Relaxed structures from a DFT study of B on Dy's site in Dy2O3 (Ia-3)

They can include metastable forms and reference structures, such as a clean host or a free molecule. Learned potentials proposed many of the starting structures, and made any amorphous part.

A periodic cell (BDy63O96, charge +4), relaxed in r2SCAN:
160
Lattice="-10.5989 -10.5989 0 -10.5989 0 -10.5989 0 -10.5989 -10.5989" pbc="T T T"
O -11.889 -11.821 -20.175
B -10.835 -10.866 -20.096
O -14.828 -14.364 -19.835
O -17.312 -16.949 -19.731
Dy -13.605 -15.887 -18.545
Dy -12.97 -10.635 -18.408
Dy -15.921 -13.265 -18.2
Dy -10.538 -7.992 -18.186
O -17.297 -14.86 -17.388
O -14.556 -11.671 -17.363
O -16.98 -19.721 -17.302
O -14.875 -17.4 -17.286
O -11.68 -12.128 -17.257
O -9.232 -9.599 -17.348
O -19.706 -17.317 -16.961
O -12.112 -9.234 -16.976
O -14.426 -14.537 -16.936
Dy -15.911 -21.194 -15.91
Dy -13.266 -18.202 -15.93
Dy -15.914 -15.913 -15.893
Dy -10.608 -15.868 -15.918
Dy -18.546 -13.606 -15.889
Dy -15.899 -10.601 -15.898
Dy -7.944 -8.306 -15.856
Dy -10.59 -5.352 -15.928
Dy -13.28 -12.943 -15.845
Dy -10.609 -10.62 -15.839
O -14.391 -19.84 -14.863
O -17.392 -17.291 -14.829
O -12.104 -14.533 -14.838
O -9.112 -11.975 -14.836
O -14.402 -9.226 -14.849
O -11.667 -17.358 -14.57
O -16.966 -14.422 -14.508
O -14.89 -12.097 -14.502
O -9.558 -9.111 -14.507
O -11.646 -6.795 -14.523
O -14.532 -16.955 -14.418
O -19.844 -14.886 -14.413
O -9.226 -14.873 -14.389
O -11.99 -11.663 -14.377
O -6.649 -9.555 -14.392
Dy -15.864 -18.55 -13.577
Dy -10.597 -13.26 -13.565
Dy -12.943 -15.887 -13.253
Dy -2.992 -10.655 -13.319
Dy -18.21 -15.923 -13.239
Dy -13.606 -10.601 -13.235
Dy -8.28 -10.601 -13.227
Dy -12.901 -5.322 -13.243
Dy -10.566 -18.372 -13.04
Dy -15.935 -13.256 -12.902
Dy -5.288 -13.241 -12.893
Dy -10.597 -7.954 -12.893
O -11.68 -20.223 -12.133
O -9.191 -16.992 -12.093
O -14.555 -14.84 -12.115
O -17.484 -11.669 -12.065
O -6.629 -11.62 -12.078
O -11.988 -9.539 -12.087
O -9.224 -6.338 -12.071
O -11.67 -14.423 -11.964
O -9.538 -12.098 -11.961
O -14.885 -9.112 -11.96
O -4.032 -9.071 -11.965
O -6.325 -6.814 -11.964
O -11.535 -3.699 -11.958
O -12.071 -17.339 -11.684
O -17.415 -14.522 -11.584
O -6.763 -14.515 -11.644
O -14.492 -11.968 -11.629
O -3.75 -11.949 -11.64
O -9.099 -9.222 -11.63
O -12.094 -6.633 -11.622
Dy -15.863 -15.93 -10.599
Dy -10.614 -15.877 -10.592
Dy -13.269 -13.575 -10.597
Dy -7.935 -12.897 -10.593
Dy -15.918 -10.567 -10.602
Dy -10.597 -10.594 -10.597
Dy -5.266 -10.597 -10.589
Dy -13.254 -8.282 -10.597
Dy -7.931 -7.616 -10.588
Dy -10.577 -5.309 -10.589
Dy -13.225 -2.959 -10.62
Dy -7.938 -18.159 -10.529
Dy -18.464 -12.951 -10.513
Dy -2.569 -8.334 -10.549
O -9.102 -14.535 -9.566
O -12.104 -11.966 -9.559
O -17.456 -9.229 -9.58
O -6.731 -9.22 -9.562
O -3.718 -6.714 -9.577
O -14.421 -6.664 -9.545
O -9.107 -3.861 -9.503
O -9.55 -0.819 -9.289
O -9.601 -17.412 -9.226
O -14.866 -14.411 -9.227
O -17.047 -12.114 -9.201
O -6.308 -12.068 -9.226
O -0.663 -9.563 -9.21
O -11.662 -9.089 -9.225
O -9.53 -6.763 -9.223
O -11.971 -14.848 -9.115
O -9.214 -11.643 -9.103
O -14.566 -9.562 -9.113
O -3.819 -9.54 -9.09
O -6.632 -6.344 -9.087
O -11.977 -4.193 -9.093
Dy -10.595 -13.238 -8.3
Dy -15.902 -7.94 -8.296
Dy -5.265 -7.944 -8.286
Dy -10.615 -2.738 -8.223
Dy -12.912 -10.59 -7.966
Dy -7.595 -10.589 -7.959
Dy -8.314 -15.884 -7.943
Dy -18.239 -10.541 -7.917
Dy -8.25 -5.304 -7.932
Dy -2.969 -5.299 -7.948
Dy -10.599 -7.931 -7.623
Dy -5.302 -2.664 -7.598
O -14.534 -11.645 -6.804
O -9.216 -9.535 -6.804
O -1.352 -6.389 -6.824
O -11.977 -6.328 -6.818
O -6.659 -4.245 -6.772
O -9.565 -14.411 -6.664
O -11.63 -12.075 -6.677
O -6.316 -9.097 -6.681
O -4.238 -6.781 -6.668
O -9.529 -3.791 -6.658
O -9.1 -6.645 -6.354
O -3.791 -3.918 -6.355
O -6.819 -1.357 -6.363
O -6.828 -11.966 -6.323
O -12.08 -9.223 -6.341
Dy -13.263 -12.888 -5.356
Dy -7.919 -8.233 -5.363
Dy -10.6 -10.569 -5.341
Dy -2.651 -7.609 -5.299
Dy -5.281 -5.285 -5.296
Dy -7.935 -2.981 -5.27
O -6.77 -6.658 -4.25
O -1.492 -3.929 -4.277
O -9.108 -11.992 -4.099
O -9.514 -9.051 -3.961
O -6.321 -3.788 -3.911
O -4.235 -1.477 -3.923
O -11.965 -11.643 -3.828
O -6.665 -9.529 -3.812
O -3.905 -6.329 -3.782
Dy -10.701 -13.345 -3.132
Dy -5.277 -7.919 -2.985
Dy -8.234 -10.508 -2.8
Dy -7.579 -5.285 -2.651
O -3.858 -4.218 -1.458
O -6.347 -6.801 -1.351
O -10.472 -10.343 -1.123
O -9.355 -9.386 -1.085
Dy -5.28 -5.28 -0.001

A periodic cell (BDy63O96, charge -2), relaxed in r2SCAN:
160
Lattice="-10.5989 -10.5989 0 -10.5989 0 -10.5989 0 -10.5989 -10.5989" pbc="T T T"
O -12.264 -12.124 -19.975
O -14.845 -14.396 -19.814
O -17.284 -16.942 -19.724
Dy -13.591 -15.903 -18.554
Dy -12.906 -10.662 -18.589
Dy -15.887 -13.258 -18.215
Dy -10.551 -7.94 -18.224
O -17.268 -14.869 -17.403
O -14.508 -11.657 -17.43
O -9.213 -9.523 -17.371
O -16.909 -19.672 -17.206
O -14.853 -17.393 -17.249
O -11.63 -12.091 -17.225
O -19.713 -17.283 -16.964
O -12.078 -9.209 -17.037
O -14.401 -14.526 -16.934
Dy -15.885 -21.181 -15.872
Dy -13.25 -18.205 -15.889
Dy -15.902 -15.885 -15.895
Dy -10.603 -15.883 -15.908
Dy -18.558 -13.58 -15.9
Dy -13.246 -12.9 -15.897
Dy -10.601 -10.589 -15.918
Dy -7.942 -8.283 -15.886
O -9.108 -11.963 -14.859
O -14.43 -9.247 -14.87
O -14.369 -19.823 -14.792
O -17.392 -17.259 -14.838
O -12.103 -14.514 -14.843
O -11.65 -17.367 -14.512
O -16.947 -14.396 -14.526
O -14.853 -12.105 -14.538
O -9.549 -9.101 -14.519
O -11.655 -6.819 -14.544
O -14.528 -16.932 -14.392
O -19.823 -14.874 -14.419
O -9.235 -14.841 -14.402
O -11.968 -11.626 -14.399
O -6.667 -9.539 -14.373
Dy -15.901 -18.53 -13.585
Dy -10.605 -13.237 -13.59
Dy -12.938 -5.315 -13.258
Dy -18.211 -15.876 -13.235
Dy -12.924 -15.864 -13.237
Dy -13.602 -10.59 -13.25
Dy -8.299 -10.592 -13.248
Dy -2.956 -10.626 -13.204
Dy -10.536 -18.443 -12.952
Dy -15.92 -13.227 -12.894
Dy -5.306 -13.243 -12.897
Dy -10.607 -7.951 -12.91
O -9.24 -16.874 -12.067
O -14.539 -14.848 -12.071
O -19.986 -12.235 -12.063
O -17.263 -11.677 -12.093
O -6.671 -11.611 -12.081
O -11.959 -9.564 -12.096
O -9.216 -6.367 -12.107
O -11.666 -14.377 -11.963
O -9.557 -12.087 -11.971
O -14.801 -9.079 -11.987
O -4.232 -9.084 -11.962
O -6.325 -6.791 -11.955
O -11.646 -3.834 -11.987
O -11.897 -20.15 -11.842
O -14.417 -11.949 -11.656
O -12.102 -6.69 -11.667
O -12.115 -17.262 -11.648
O -17.401 -14.531 -11.629
O -6.81 -14.48 -11.64
O -3.811 -11.959 -11.634
O -9.102 -9.23 -11.637
B -10.966 -20.032 -10.774
Dy -7.905 -18.273 -10.673
Dy -15.998 -10.512 -10.658
Dy -10.611 -15.886 -10.571
Dy -5.307 -15.87 -10.591
Dy -13.278 -13.555 -10.592
Dy -7.958 -12.89 -10.596
Dy -10.612 -10.588 -10.594
Dy -5.298 -10.608 -10.582
Dy -13.262 -8.282 -10.6
Dy -2.779 -8.194 -10.591
Dy -7.953 -7.607 -10.599
Dy -10.607 -5.31 -10.607
Dy -5.342 -5.246 -10.572
Dy -13.223 -3.001 -10.588
Dy -18.608 -12.887 -10.546
O -6.788 -9.227 -9.554
O -9.115 -3.997 -9.572
O -9.115 -14.505 -9.55
O -12.101 -11.956 -9.547
O -17.429 -9.194 -9.463
O -0.907 -9.147 -9.511
O -14.413 -6.664 -9.545
O -3.839 -6.625 -9.527
O -9.588 -17.368 -9.23
O -14.856 -14.384 -9.207
O -6.34 -12.086 -9.232
O -16.873 -12.04 -9.216
O -11.651 -9.104 -9.221
O -9.556 -6.836 -9.223
O -11.989 -14.82 -9.086
O -9.234 -11.63 -9.096
O -14.543 -9.525 -9.1
O -3.905 -9.495 -9.097
O -6.69 -6.347 -9.09
O -11.98 -4.351 -9.134
O -9.08 -1.265 -8.86
Dy -10.609 -13.235 -8.279
Dy -15.913 -7.943 -8.275
Dy -5.33 -7.928 -8.261
Dy -10.622 -2.627 -8.312
Dy -8.295 -15.904 -7.976
Dy -12.938 -10.587 -7.952
Dy -18.211 -10.627 -7.93
Dy -7.616 -10.596 -7.938
Dy -8.318 -5.304 -7.942
Dy -2.997 -5.268 -7.921
Dy -10.611 -7.956 -7.593
Dy -5.309 -2.618 -7.597
O -14.526 -11.629 -6.759
O -9.242 -9.564 -6.779
O -11.984 -6.351 -6.776
O -1.371 -6.355 -6.815
O -6.682 -4.251 -6.802
O -9.56 -14.409 -6.678
O -11.675 -12.107 -6.664
O -6.367 -9.094 -6.685
O -4.257 -6.782 -6.67
O -9.574 -3.828 -6.664
O -6.79 -11.991 -6.386
O -12.119 -9.231 -6.344
O -9.13 -6.69 -6.326
O -3.81 -3.914 -6.325
O -6.762 -1.366 -6.285
Dy -13.249 -12.908 -5.273
Dy -10.596 -10.633 -5.284
Dy -5.304 -10.609 -5.32
Dy -2.685 -7.628 -5.293
Dy -5.302 -5.319 -5.267
Dy -0.017 -5.297 -5.3
Dy -7.96 -2.992 -5.319
Dy -7.986 -8.335 -5.245
O -9.103 -11.966 -4.304
O -6.81 -6.69 -4.279
O -1.512 -3.947 -4.269
O -6.732 -9.705 -3.932
O -9.654 -9.149 -3.874
O -6.35 -3.792 -3.927
O -4.223 -1.459 -3.875
O -11.966 -11.635 -3.759
O -3.954 -6.371 -3.8
Dy -10.55 -13.237 -2.949
Dy -5.483 -8.059 -2.914
Dy -7.599 -5.304 -2.648
Dy -8.304 -10.562 -2.505
O -3.946 -4.24 -1.517
O -6.285 -6.655 -1.378
O -9.666 -9.226 -0.564

A periodic cell (BDy63O96, charge -1, atomic moments summing to 0.6 μB), relaxed in r2SCAN:
160
Lattice="-10.5989 -10.5989 0 -10.5989 0 -10.5989 0 -10.5989 -10.5989" pbc="T T T"
O -12.265 -12.133 -19.98
O -14.853 -14.414 -19.828
O -17.284 -16.963 -19.734
Dy -13.586 -15.906 -18.564
Dy -12.897 -10.67 -18.592
Dy -15.874 -13.257 -18.22
Dy -10.529 -7.948 -18.234
O -17.259 -14.863 -17.41
O -14.503 -11.647 -17.423
O -9.196 -9.527 -17.382
O -14.852 -17.394 -17.264
O -16.896 -19.683 -17.222
O -11.621 -12.093 -17.232
O -12.059 -9.209 -17.054
O -19.696 -17.285 -16.978
O -14.39 -14.525 -16.945
Dy -13.253 -18.203 -15.907
Dy -15.895 -15.884 -15.903
Dy -18.544 -13.582 -15.904
Dy -13.236 -12.899 -15.904
Dy -15.896 -10.616 -15.906
Dy -10.585 -10.592 -15.928
Dy -7.927 -8.287 -15.895
O -12.093 -14.513 -14.852
O -9.096 -11.966 -14.868
O -14.403 -9.244 -14.873
O -14.353 -19.826 -14.799
O -17.383 -17.26 -14.845
O -11.641 -6.82 -14.554
O -11.663 -17.371 -14.528
O -16.936 -14.392 -14.531
O -14.841 -12.103 -14.533
O -9.534 -9.104 -14.529
O -14.524 -16.932 -14.404
O -19.811 -14.873 -14.427
O -9.227 -14.849 -14.405
O -11.956 -11.625 -14.408
O -6.651 -9.543 -14.383
Dy -15.89 -18.531 -13.591
Dy -10.592 -13.234 -13.601
Dy -12.927 -15.856 -13.254
Dy -13.582 -10.597 -13.252
Dy -8.284 -10.596 -13.258
Dy -12.919 -5.32 -13.267
Dy -18.198 -15.878 -13.239
Dy -2.951 -10.635 -13.21
Dy -10.589 -18.442 -12.967
Dy -15.909 -13.23 -12.895
Dy -5.292 -13.247 -12.905
Dy -10.591 -7.957 -12.919
O -9.224 -16.956 -12.123
O -14.527 -14.845 -12.076
O -19.969 -12.245 -12.073
O -17.245 -11.653 -12.093
O -6.656 -11.619 -12.088
O -11.948 -9.568 -12.096
O -9.203 -6.372 -12.114
O -11.645 -14.385 -11.975
O -9.542 -12.092 -11.978
O -14.801 -9.085 -11.987
O -4.215 -9.089 -11.969
O -6.311 -6.791 -11.959
O -11.641 -3.84 -11.997
O -11.876 -20.145 -11.86
O -12.111 -17.259 -11.665
O -14.396 -11.956 -11.651
O -12.092 -6.696 -11.677
O -17.385 -14.527 -11.632
O -6.797 -14.497 -11.649
O -3.802 -11.97 -11.642
O -9.088 -9.235 -11.644
B -10.939 -20.027 -10.795
Dy -7.913 -18.268 -10.634
Dy -10.589 -15.88 -10.599
Dy -13.255 -13.566 -10.595
Dy -7.94 -12.892 -10.605
Dy -10.593 -10.594 -10.599
Dy -5.285 -10.612 -10.588
Dy -15.945 -10.55 -10.635
Dy -13.24 -8.29 -10.602
Dy -2.77 -8.203 -10.595
Dy -7.94 -7.61 -10.603
Dy -10.596 -5.315 -10.614
Dy -5.329 -5.25 -10.576
Dy -13.22 -3.013 -10.593
Dy -18.594 -12.893 -10.545
O -9.099 -14.515 -9.57
O -6.773 -9.229 -9.557
O -14.406 -6.677 -9.557
O -9.106 -3.998 -9.581
O -12.084 -11.966 -9.544
O -17.409 -9.213 -9.498
O -0.878 -9.149 -9.532
O -3.821 -6.63 -9.53
O -9.562 -17.37 -9.251
O -14.833 -14.389 -9.209
O -16.853 -12.056 -9.217
O -6.325 -12.086 -9.236
O -11.633 -9.109 -9.222
O -9.544 -6.835 -9.228
O -11.96 -14.846 -9.107
O -9.215 -11.64 -9.1
O -14.52 -9.54 -9.099
O -3.888 -9.497 -9.105
O -6.674 -6.349 -9.094
O -11.974 -4.357 -9.145
O -9.068 -1.269 -8.866
Dy -10.589 -13.241 -8.289
Dy -15.899 -7.955 -8.286
Dy -5.316 -7.932 -8.268
Dy -10.616 -2.631 -8.32
Dy -8.281 -15.9 -7.978
Dy -8.307 -5.304 -7.952
Dy -18.196 -10.635 -7.935
Dy -12.908 -10.593 -7.948
Dy -7.6 -10.599 -7.947
Dy -2.981 -5.273 -7.928
Dy -10.594 -7.955 -7.598
Dy -5.287 -2.627 -7.596
O -14.5 -11.637 -6.763
O -9.223 -9.564 -6.774
O -11.974 -6.354 -6.789
O -1.351 -6.361 -6.83
O -6.668 -4.256 -6.806
O -9.544 -14.41 -6.686
O -11.631 -12.1 -6.657
O -6.348 -9.098 -6.681
O -4.243 -6.785 -6.674
O -9.565 -3.831 -6.671
O -6.78 -11.986 -6.38
O -12.095 -9.23 -6.335
O -9.114 -6.688 -6.329
O -3.793 -3.921 -6.321
O -6.746 -1.372 -6.293
Dy -10.597 -15.901 -5.309
Dy -13.225 -12.908 -5.279
Dy -15.87 -10.587 -5.281
Dy -10.579 -10.615 -5.279
Dy -7.952 -8.326 -5.272
Dy -2.653 -7.632 -5.315
Dy -10.597 -5.282 -5.321
Dy -5.295 -5.315 -5.286
Dy -7.951 -2.993 -5.327
O -9.073 -11.949 -4.283
O -6.808 -6.687 -4.26
O -1.494 -3.949 -4.275
O -6.696 -9.645 -3.883
O -9.578 -9.113 -3.852
O -6.338 -3.797 -3.935
O -4.203 -1.466 -3.884
O -11.942 -11.628 -3.761
O -3.941 -6.384 -3.812
Dy -10.545 -13.251 -2.954
Dy -5.388 -8.017 -2.953
Dy -7.588 -5.29 -2.656
Dy -8.309 -10.606 -2.527
O -3.942 -4.262 -1.53
O -6.316 -6.713 -1.38
O -9.639 -9.216 -0.593
Dy -5.294 -5.295 -0.008

A periodic cell (BDy63O96, charge +1, atomic moments summing to 0.8 μB), relaxed in r2SCAN:
160
Lattice="-10.5989 -10.5989 0 -10.5989 0 -10.5989 0 -10.5989 -10.5989" pbc="T T T"
O -12.269 -12.078 -19.996
O -14.879 -14.43 -19.818
O -17.297 -16.978 -19.702
Dy -12.934 -10.634 -18.571
Dy -13.591 -15.905 -18.544
Dy -15.897 -13.253 -18.204
Dy -10.574 -7.902 -18.141
O -17.27 -14.851 -17.388
O -14.525 -11.644 -17.393
O -9.227 -9.574 -17.409
O -16.963 -19.721 -17.303
O -14.853 -17.404 -17.266
O -11.604 -12.084 -17.262
O -12.087 -9.202 -16.963
O -19.7 -17.255 -16.909
O -14.396 -14.528 -16.941
Dy -13.253 -18.216 -15.882
Dy -15.888 -15.902 -15.9
Dy -10.61 -15.878 -15.915
Dy -18.539 -13.586 -15.885
Dy -13.229 -12.904 -15.909
Dy -10.602 -10.6 -15.89
Dy -7.947 -8.301 -15.891
Dy -10.595 -5.267 -15.861
O -14.432 -19.838 -14.875
O -17.402 -17.274 -14.868
O -12.096 -14.518 -14.854
O -9.106 -11.968 -14.846
O -14.381 -9.215 -14.849
O -11.632 -17.399 -14.519
O -16.937 -14.411 -14.532
O -14.836 -12.086 -14.539
O -9.558 -9.091 -14.527
O -11.641 -6.772 -14.51
O -14.526 -16.949 -14.396
O -9.241 -14.87 -14.393
O -19.834 -14.803 -14.353
O -11.965 -11.639 -14.402
O -6.691 -9.565 -14.421
Dy -15.918 -18.561 -13.609
Dy -10.598 -13.247 -13.584
Dy -18.205 -15.914 -13.264
Dy -12.902 -15.888 -13.252
Dy -13.573 -10.593 -13.251
Dy -8.299 -10.6 -13.239
Dy -3.019 -10.601 -13.24
Dy -12.908 -5.286 -13.23
Dy -10.68 -18.572 -12.909
Dy -15.854 -13.258 -12.942
Dy -5.323 -13.266 -12.91
Dy -10.595 -7.942 -12.901
O -12.139 -19.981 -12.233
O -9.22 -17.068 -12.055
O -14.512 -14.848 -12.1
O -17.256 -11.671 -12.114
O -6.694 -11.662 -12.087
O -11.967 -9.543 -12.088
O -9.226 -6.332 -12.089
O -11.624 -14.405 -11.963
O -9.563 -12.092 -11.961
O -14.848 -9.111 -11.964
O -4.363 -9.135 -11.987
O -6.35 -6.793 -11.98
O -11.631 -3.769 -11.94
O -20.145 -11.882 -11.82
O -17.367 -14.542 -11.677
O -14.386 -11.976 -11.652
O -12.113 -17.228 -11.635
O -6.823 -14.553 -11.64
O -3.843 -11.988 -11.65
O -9.104 -9.219 -11.638
O -12.091 -6.654 -11.628
B -20.033 -10.836 -10.866
Dy -2.72 -8.285 -10.698
Dy -15.879 -15.915 -10.608
Dy -10.606 -15.917 -10.59
Dy -13.234 -13.595 -10.594
Dy -18.423 -12.986 -10.621
Dy -7.962 -12.918 -10.589
Dy -15.858 -10.607 -10.605
Dy -10.595 -10.597 -10.59
Dy -5.327 -10.617 -10.596
Dy -13.236 -8.29 -10.592
Dy -7.947 -7.599 -10.595
Dy -10.601 -5.295 -10.595
Dy -13.283 -2.973 -10.581
Dy -7.95 -18.234 -10.537
O -17.348 -9.237 -9.568
O -14.407 -6.68 -9.552
O -3.824 -6.661 -9.563
O -9.109 -3.834 -9.555
O -9.233 -0.658 -9.554
O -9.107 -14.54 -9.537
O -12.094 -11.973 -9.54
O -6.81 -9.223 -9.536
O -9.555 -17.413 -9.197
O -14.86 -14.394 -9.23
O -16.987 -12.119 -9.225
O -6.365 -12.105 -9.209
O -11.637 -9.097 -9.214
O -9.553 -6.765 -9.22
O -11.968 -14.862 -9.101
O -9.232 -11.646 -9.089
O -14.513 -9.568 -9.104
O -3.94 -9.54 -9.115
O -1.241 -8.91 -9.128
O -6.68 -6.319 -9.109
O -11.951 -4.267 -9.076
Dy -10.675 -2.597 -8.379
Dy -10.6 -13.252 -8.281
Dy -15.874 -7.954 -8.293
Dy -5.308 -7.934 -8.293
Dy -18.198 -10.545 -7.966
Dy -2.994 -5.303 -7.951
Dy -8.288 -15.888 -7.93
Dy -12.896 -10.6 -7.938
Dy -7.613 -10.598 -7.935
Dy -8.307 -5.268 -7.947
Dy -10.596 -7.939 -7.6
Dy -5.299 -2.659 -7.597
O -14.528 -11.647 -6.801
O -9.227 -9.545 -6.764
O -11.977 -6.356 -6.786
O -1.362 -6.304 -6.762
O -6.677 -4.252 -6.789
O -9.545 -14.392 -6.65
O -11.628 -12.085 -6.652
O -6.345 -9.09 -6.666
O -4.252 -6.791 -6.669
O -9.579 -3.769 -6.698
O -6.829 -1.37 -6.379
O -6.794 -11.961 -6.317
O -12.082 -9.228 -6.324
O -9.095 -6.65 -6.344
O -3.799 -3.927 -6.34
Dy -13.254 -12.902 -5.295
Dy -10.611 -10.585 -5.283
Dy -5.27 -10.581 -5.317
Dy -7.937 -8.264 -5.304
Dy -2.646 -7.585 -5.294
Dy -5.304 -5.292 -5.29
Dy -7.967 -2.992 -5.301
Dy -5.314 -0.02 -5.302
O -9.092 -11.967 -4.189
O -6.782 -6.674 -4.239
O -1.472 -3.883 -4.205
O -9.502 -9.103 -3.865
O -6.375 -3.822 -3.921
O -4.283 -1.524 -3.947
O -11.977 -11.639 -3.797
O -6.639 -9.539 -3.811
O -3.916 -6.33 -3.798
Dy -5.275 -7.934 -2.983
Dy -10.643 -13.212 -2.946
Dy -8.22 -10.591 -2.739
Dy -7.633 -5.332 -2.639
O -3.951 -4.276 -1.5
O -6.367 -6.838 -1.352
O -9.164 -9.566 -0.783
Dy -5.312 -5.311 -0.002

A periodic cell (BDy63O96, charge +3, atomic moments summing to 0.9 μB), relaxed in r2SCAN:
160
Lattice="-10.5989 -10.5989 0 -10.5989 0 -10.5989 0 -10.5989 -10.5989" pbc="T T T"
O -12.215 -12.138 -19.999
O -14.877 -14.427 -19.829
O -17.302 -16.948 -19.712
Dy -12.917 -10.676 -18.568
Dy -13.626 -15.927 -18.546
Dy -10.545 -7.952 -18.253
Dy -15.904 -13.255 -18.209
O -9.216 -9.633 -17.476
O -17.286 -14.842 -17.38
O -14.526 -11.633 -17.402
O -16.914 -19.716 -17.273
O -14.877 -17.411 -17.277
O -11.625 -12.125 -17.262
O -12.064 -9.226 -17.08
O -19.711 -17.323 -16.981
O -14.409 -14.531 -16.946
Dy -13.262 -18.205 -15.91
Dy -15.907 -15.898 -15.904
Dy -10.615 -15.866 -15.921
Dy -18.546 -13.587 -15.879
Dy -13.255 -12.908 -15.896
Dy -10.607 -10.617 -15.907
Dy -7.94 -8.295 -15.876
Dy -10.596 -5.336 -15.923
O -17.398 -17.294 -14.863
O -12.103 -14.507 -14.856
O -9.11 -11.963 -14.862
O -14.403 -9.236 -14.865
O -14.35 -19.842 -14.806
O -11.676 -17.354 -14.556
O -9.548 -9.103 -14.558
O -11.648 -6.815 -14.55
O -16.958 -14.42 -14.521
O -14.864 -12.099 -14.528
O -14.539 -16.943 -14.412
O -19.838 -14.878 -14.406
O -9.234 -14.855 -14.403
O -11.977 -11.626 -14.416
O -6.655 -9.55 -14.402
Dy -15.876 -18.555 -13.586
Dy -10.6 -13.234 -13.592
Dy -18.206 -15.943 -13.271
Dy -12.943 -15.851 -13.267
Dy -13.594 -10.597 -13.251
Dy -12.919 -5.336 -13.26
Dy -8.285 -10.603 -13.247
Dy -2.942 -10.641 -13.208
Dy -10.624 -18.392 -12.991
Dy -5.304 -13.25 -12.901
Dy -15.898 -13.247 -12.935
Dy -10.598 -7.969 -12.92
O -9.228 -16.963 -12.113
O -14.545 -14.83 -12.104
O -17.359 -11.669 -12.067
O -6.653 -11.623 -12.084
O -11.978 -9.557 -12.095
O -9.219 -6.36 -12.098
O -11.667 -14.376 -11.977
O -9.546 -12.089 -11.972
O -14.876 -9.117 -11.966
O -4.172 -9.095 -11.966
O -6.326 -6.814 -11.971
O -11.623 -3.809 -11.965
O -11.789 -20.158 -11.905
O -20.216 -12.159 -11.762
O -12.114 -17.255 -11.678
O -17.382 -14.566 -11.655
O -9.1 -9.227 -11.652
O -12.093 -6.682 -11.653
O -6.802 -14.522 -11.646
O -14.45 -11.964 -11.644
O -3.795 -11.979 -11.635
B -10.82 -20.062 -10.864
Dy -10.615 -15.843 -10.605
Dy -13.261 -13.563 -10.594
Dy -18.42 -13.057 -10.597
Dy -7.945 -12.891 -10.595
Dy -15.903 -10.586 -10.612
Dy -10.595 -10.594 -10.598
Dy -5.287 -10.607 -10.583
Dy -13.247 -8.304 -10.602
Dy -2.708 -8.237 -10.595
Dy -7.935 -7.622 -10.595
Dy -10.594 -5.353 -10.617
Dy -5.275 -5.322 -10.599
Dy -13.277 -3.024 -10.611
Dy -7.973 -18.167 -10.546
O -9.958 -1.109 -10.502
O -9.111 -14.505 -9.554
O -17.422 -9.221 -9.573
O -0.726 -9.184 -9.589
O -14.425 -6.691 -9.567
O -12.1 -11.958 -9.542
O -6.761 -9.223 -9.541
O -3.788 -6.65 -9.544
O -9.131 -3.863 -9.513
O -9.575 -17.336 -9.234
O -14.882 -14.377 -9.23
O -17.091 -12.095 -9.179
O -6.33 -12.077 -9.219
O -11.653 -9.094 -9.216
O -9.533 -6.789 -9.222
O -11.98 -14.832 -9.112
O -9.222 -11.628 -9.096
O -14.551 -9.577 -9.105
O -3.853 -9.504 -9.105
O -6.658 -6.335 -9.099
O -11.984 -4.351 -9.104
Dy -10.597 -13.229 -8.287
Dy -15.883 -7.927 -8.319
Dy -5.295 -7.938 -8.267
Dy -10.747 -2.783 -8.313
Dy -8.3 -15.865 -7.948
Dy -12.901 -10.59 -7.941
Dy -7.605 -10.592 -7.942
Dy -8.283 -5.304 -7.929
Dy -2.983 -5.273 -7.938
Dy -18.075 -10.5 -7.844
Dy -10.598 -7.945 -7.601
Dy -5.296 -2.654 -7.579
O -14.517 -11.64 -6.777
O -9.22 -9.552 -6.755
O -11.984 -6.351 -6.801
O -1.353 -6.368 -6.843
O -6.671 -4.243 -6.787
O -9.558 -14.399 -6.656
O -4.239 -6.777 -6.673
O -9.566 -3.798 -6.681
O -11.62 -12.077 -6.643
O -6.34 -9.088 -6.648
O -6.814 -11.965 -6.328
O -12.073 -9.23 -6.313
O -9.104 -6.663 -6.333
O -3.799 -3.908 -6.335
O -6.768 -1.354 -6.306
Dy -13.243 -12.896 -5.305
Dy -10.595 -10.585 -5.288
Dy -5.308 -10.603 -5.296
Dy -7.942 -8.272 -5.296
Dy -2.643 -7.635 -5.336
Dy -5.291 -5.298 -5.291
Dy -7.957 -2.989 -5.291
Dy -5.251 -0.009 -5.241
O -6.781 -6.67 -4.252
O -1.48 -3.929 -4.256
O -9.075 -11.966 -4.067
O -9.538 -9.079 -3.854
O -6.341 -3.791 -3.927
O -4.202 -1.474 -3.883
O -11.943 -11.644 -3.775
O -3.914 -6.364 -3.819
O -6.71 -9.572 -3.75
Dy -10.666 -13.334 -3.027
Dy -5.292 -7.941 -2.992
Dy -7.601 -5.287 -2.66
Dy -8.32 -10.535 -2.625
O -3.94 -4.28 -1.52
O -6.378 -6.822 -1.37
O -9.512 -9.215 -0.723
Dy -5.314 -5.303 -0.019
